Relaxed structures: MnVCo6Ga4

In MnVCo6Ga4, every Ga atom was replaced by Si or In. Each began in the structure of MnVCo6Ga4, and the atoms and the lattice relaxed within its symmetry.

MnVCo6Ga4 (C2/m), spin-polarized, relaxed in PBEsol (our DFT code):
{"group": "C2/m", "cell": {"a": 8.03, "b": 5.698, "c": 6.325, "beta": 108.7}, "sites": [["Co", "4e", 0.25, 0.25, 0], ["Co", "8j", 0.0825, 0.2457, 0.329], ["Ga", "4i", 0.1652, 0.5, 0.6731], ["Ga", "4i", 0.1707, 0, 0.6723], ["Mn", "2b", 0, 0.5, 0], ["V", "2a", 0, 0, 0]]}

MnVCo6Ga4 (C2/m), spin-polarized, relaxed in GAM (VASP) (doubtful):
{"group": "C2/m", "cell": {"a": 8.161, "b": 5.795, "c": 6.442, "beta": 108.72}, "sites": [["Co", "4e", 0.25, 0.25, 0], ["Co", "8j", 0.0834, 0.2449, 0.3331], ["Ga", "4i", 0.1654, 0.5, 0.6717], ["Ga", "4i", 0.1704, 0, 0.6718], ["Mn", "2b", 0, 0.5, 0], ["V", "2a", 0, 0, 0]]}

MnVCo6Si4 (C2/m), spin-polarized, relaxed in r2SCAN (our DFT code):
{"group": "C2/m", "cell": {"a": 7.84, "b": 5.659, "c": 6.221, "beta": 108.32}, "sites": [["Co", "4e", 0.25, 0.25, 0], ["Co", "8j", 0.0868, 0.2472, 0.3465], ["Mn", "2b", 0, 0.5, 0], ["Si", "4i", 0.1668, 0.5, 0.6741], ["Si", "4i", 0.1702, 0, 0.6739], ["V", "2a", 0, 0, 0]]}

MnVCo6In4 (C2/m), spin-polarized, relaxed in GAM (VASP) (doubtful):
{"group": "C2/m", "cell": {"a": 8.702, "b": 6.212, "c": 6.871, "beta": 108.62}, "sites": [["Co", "4e", 0.25, 0.25, 0], ["Co", "8j", 0.0775, 0.2389, 0.3113], ["In", "4i", 0.1624, 0.5, 0.6685], ["In", "4i", 0.1725, 0, 0.6686], ["Mn", "2b", 0, 0.5, 0], ["V", "2a", 0, 0, 0]]}

MnVCo6Si4 (C2/m), held on the lattice of MnVCo6Ga4, spin-polarized, relaxed in PBEsol (our DFT code):
{"group": "C2/m", "cell": {"a": 8.03, "b": 5.698, "c": 6.325, "beta": 108.7}, "sites": [["Co", "4e", 0.25, 0.25, 0], ["Co", "8j", 0.0872, 0.2484, 0.3494], ["Mn", "2b", 0, 0.5, 0], ["Si", "4i", 0.1689, 0.5, 0.6781], ["Si", "4i", 0.17, 0, 0.6769], ["V", "2a", 0, 0, 0]]}

MnVCo6Si4 (C2/m), held on the lattice of MnVCo6Ga4, spin-polarized, relaxed in r2SCAN (our DFT code):
{"group": "C2/m", "cell": {"a": 8.091, "b": 5.743, "c": 6.379, "beta": 108.81}, "sites": [["Co", "4e", 0.25, 0.25, 0], ["Co", "8j", 0.087, 0.2469, 0.3476], ["Mn", "2b", 0, 0.5, 0], ["Si", "4i", 0.1674, 0.5, 0.6751], ["Si", "4i", 0.1698, 0, 0.6748], ["V", "2a", 0, 0, 0]]}
